Relaxed structures: BaSrF2Br2

In BaSrF2Br2, every Sr atom was replaced by Ca or Pb. Each began in the structure of BaSrF2Br2, and the atoms and the lattice relaxed within its symmetry.

BaSrF2Br2 (P4mm), relaxed in r2SCAN (VASP):
{"group": "P4mm", "cell": {"a": 4.377, "c": 7.418}, "sites": [["Ba", "1a", 0, 0, 0.0036], ["Br", "1a", 0, 0, 0.5392], ["Br", "1b", 0.5, 0.5, 0.8355], ["F", "2c", 0, 0.5, 0.2047], ["Sr", "1b", 0.5, 0.5, 0.3799]]}

BaSrF2Br2 (P4mm), relaxed in PBEsol (VASP):
{"group": "P4mm", "cell": {"a": 4.323, "c": 7.338}, "sites": [["Ba", "1a", 0, 0, 0.0024], ["Br", "1a", 0, 0, 0.5422], ["Br", "1b", 0.5, 0.5, 0.8326], ["F", "2c", 0, 0.5, 0.2044], ["Sr", "1b", 0.5, 0.5, 0.3819]]}

BaSrF2Br2 (P4mm), relaxed in MS1 (VASP):
{"group": "P4mm", "cell": {"a": 4.405, "c": 7.521}, "sites": [["Ba", "1a", 0, 0, 0.0048], ["Br", "1a", 0, 0, 0.5397], ["Br", "1b", 0.5, 0.5, 0.836], ["F", "2c", 0, 0.5, 0.2039], ["Sr", "1b", 0.5, 0.5, 0.3793]]}

BaCaF2Br2 (P4mm), relaxed in PBEsol (VASP):
{"group": "P4mm", "cell": {"a": 4.19, "c": 7.39}, "sites": [["Ba", "1a", 0, 0, 0.0015], ["Br", "1a", 0, 0, 0.54], ["Br", "1b", 0.5, 0.5, 0.8267], ["Ca", "1b", 0.5, 0.5, 0.3728], ["F", "2c", 0, 0.5, 0.2134]]}

BaCaF2Br2 (P4mm), relaxed in MS1 (VASP):
{"group": "P4mm", "cell": {"a": 4.252, "c": 7.674}, "sites": [["Ba", "1a", 0, 0, 0.0048], ["Br", "1a", 0, 0, 0.5358], ["Br", "1b", 0.5, 0.5, 0.8347], ["Ca", "1b", 0.5, 0.5, 0.3678], ["F", "2c", 0, 0.5, 0.2123]]}

BaPbF2Br2 (P4mm), relaxed in PBEsol (VASP):
{"group": "P4mm", "cell": {"a": 4.312, "c": 7.403}, "sites": [["Ba", "1a", 0, 0, 0.0045], ["Br", "1a", 0, 0, 0.5391], ["Br", "1b", 0.5, 0.5, 0.8292], ["F", "2c", 0, 0.5, 0.2005], ["Pb", "1b", 0.5, 0.5, 0.394]]}

BaPbF2Br2 (P4mm), relaxed in MS1 (VASP):
{"group": "P4mm", "cell": {"a": 4.382, "c": 7.6}, "sites": [["Ba", "1a", 0, 0, 0.0073], ["Br", "1a", 0, 0, 0.5355], ["Br", "1b", 0.5, 0.5, 0.8321], ["F", "2c", 0, 0.5, 0.2013], ["Pb", "1b", 0.5, 0.5, 0.3902]]}

BaCaF2Br2 (P4mm), held on the lattice of BaSrF2Br2, relaxed in r2SCAN (VASP):
{"group": "P4mm", "cell": {"a": 4.377, "c": 7.42}, "sites": [["Ba", "1a", 0, 0, 0.0039], ["Br", "1a", 0, 0, 0.536], ["Br", "1b", 0.5, 0.5, 0.8427], ["Ca", "1b", 0.5, 0.5, 0.3606], ["F", "2c", 0, 0.5, 0.2123]]}

BaCaF2Br2 (P4mm), held on the lattice of BaSrF2Br2, relaxed in PBEsol (VASP):
{"group": "P4mm", "cell": {"a": 4.323, "c": 7.338}, "sites": [["Ba", "1a", 0, 0, 0.0029], ["Br", "1a", 0, 0, 0.5387], ["Br", "1b", 0.5, 0.5, 0.8375], ["Ca", "1b", 0.5, 0.5, 0.364], ["F", "2c", 0, 0.5, 0.2123]]}

BaCaF2Br2 (P4mm), held on the lattice of BaSrF2Br2, relaxed in MS1 (VASP):
{"group": "P4mm", "cell": {"a": 4.406, "c": 7.518}, "sites": [["Ba", "1a", 0, 0, 0.0045], ["Br", "1a", 0, 0, 0.5362], ["Br", "1b", 0.5, 0.5, 0.8457], ["Ca", "1b", 0.5, 0.5, 0.3584], ["F", "2c", 0, 0.5, 0.2115]]}
